Monoclinic Ba2Sc2O5 from first principles

Ba2Sc2O5 was modelled from Sr2Sc2O5 (C2/m) by replacing Sr by Ba.

The geometry is from r2SCAN (VASP, 520 eV cutoff) under symmetry constraints. Single-point runs followed with the hybrid HSE06 (VASP). Values from PBEsol (VASP) and the machine-learned potential MACE-MPA-0 follow a separate relaxation.

Computing times, on virtual CPUs of a shared Intel Xeon server
Method | k-points | One run
r2SCAN (VASP) | 6×6×4 | 4.7 min on 2 CPUs
PBEsol (VASP) | 6×6×4 | 3.9 min on 1 CPU
r2SCAN+rVV10 (VASP) | 6×6×4 | 6.6 min on 2 CPUs
TASK (VASP) | 6×6×4 | 4 min on 2 CPUs
HSE06 (VASP) | 4×4×3 | 16 min on 16 CPUs
HSE06+BSE (VASP) | 6×6×4 | 35 min on 16 CPUs
MACE-MPA-0 | n/a | under 1 s on 1 CPU
One run is the wall time to compute the 9-atom cell from scratch, at fixed geometry with those k-points, plus any analysis of its bands, orbitals and charges, which differs between methods. The time of a method with +BSE in its name includes its semilocal bands and screening, but not the run whose gap it borrows.

The crystal is monoclinic (C2/m). Its primitive cell in extended XYZ format, in Å:
9
Lattice="5.8801 -2.1159 0.2498 5.8801 2.1159 0.2498 -2.1615 0 5.909" pbc="T T T"
O 0 0 0
O 0.531 0 3.503
O 9.068 0 2.905
O 3.774 0 0.5
O 5.824 0 5.908
Sc -0.145 0 5.329
Sc 9.744 0 1.08
Ba 3.175 0 4.167
Ba 6.423 0 2.242

Ba has 7 O at 2.60 to 3.17 Å; Sc has 5 O at 1.95 to 2.14 Å.

Property | r2SCAN | HSE06 | PBEsol | MACE-MPA-0
Band gap (eV) | 4.12 | 5.19 | 3.61 | n/a
Formation energy (eV/atom) | −3.408 | n/a | −3.216 | −3.234
Volume per atom (Å³) | 16.59 | n/a | 16.18 | 17.17
Bulk modulus (GPa) | n/a | n/a | n/a | 75
Harmonic-mean electron mass (m_e) | 0.946 | n/a | 0.930 | n/a

In r2SCAN the gap is indirect; the valence edge is mainly O p; the conduction edge is mainly Sc d and Ba d. Excitons were added by the Bethe-Salpeter equation (HSE06+BSE, in VASP), on r2SCAN bands moved rigidly to the gap of HSE06. In tests, such excitons' binding energies lay 10 to 90% above those of published calculations. The ions are held still. In a polar crystal their screening weakens the real binding, at times severalfold if it is well under 1 eV. The equation's k-mesh and limited bands can put its refractive index 5% off, or 10% near the absorption edge. HSE06's gap is often 1 to 3 eV too narrow in a wide-gap crystal, and about 1 eV in a thin film, which puts the excitons too low by as much, and an index up to 15% too high. In HSE06+BSE, the lowest direct exciton's binding energy is 0.81 eV, the lowest bright exciton's energy is 4.80 eV and the mean refractive index at 589 nm is 2.02. The binding energy counts from the smallest direct gap, and that exciton is dark or weak.

At 0 K, MACE-MPA-0 finds no imaginary vibration in a supercell of 72 atoms.